TaSnS2Se2 (P-6m2)

This crystal was derived from MoReS2Se2 (P-6m2; itself made from MoS2 by substitution) by replacing Mo by Ta, then replacing Re by Sn.

PBE+D3(BJ): plane-wave DFT (VASP), gave the structure

Computing times, on virtual CPUs of a shared server
Method | k-points | One run
PBE+D3(BJ) (VASP) | 13×13×3 | 80 s on 1 CPU
r2SCAN (VASP) | 13×13×3 | 5.8 min on 1 CPU
One run is the wall time to compute the 6-atom cell from scratch, at fixed geometry with those k-points, plus any analysis of its bands, orbitals and charges, which differs between methods.

A machine-learned potential finds that this structure, once disturbed, distorts and gains at least 120 meV per atom. The density of states is a broadened average over interpolated bands, and can be 20% or more from the value at the Fermi level itself. The formation energy's elemental references include the S8 molecule.

The crystal is hexagonal (P-6m2). Its primitive cell in POSCAR format:
TaSnS2Se2
1.0
3.5023 0 0
-1.7512 3.0331 0
0 0 12.2028
S Se Ta Sn
2 2 1 1
Direct
0.6667 0.3333 0.3667
0.6667 0.3333 0.6333
0.3333 0.6667 0.1358
0.3333 0.6667 0.8642
0.6667 0.3333 0
0.3333 0.6667 0.5

Method | Formation energy (eV/atom) | Volume per atom (Å³) | Density of states at E_F (states/eV per atom)
PBE+D3(BJ) | −0.518 | 21.60 | 0.41

It has no band gap in PBE+D3(BJ), and the states at the Fermi level are mainly Ta d.